Relaxed structures: LaCu2

In LaCu2, every Cu atom was replaced by Ga or Ag. Each began in the structure of LaCu2, and the atoms and the lattice relaxed within its symmetry.

LaGa2 (P6/mmm), held on the lattice of LaCu2, relaxed in PBEsol (VASP):
{"group": "P6/mmm", "cell": {"a": 4.27, "c": 3.772}, "sites": [["Ga", "2d", "1/3", "2/3", 0.5], ["La", "1a", 0, 0, 0]]}
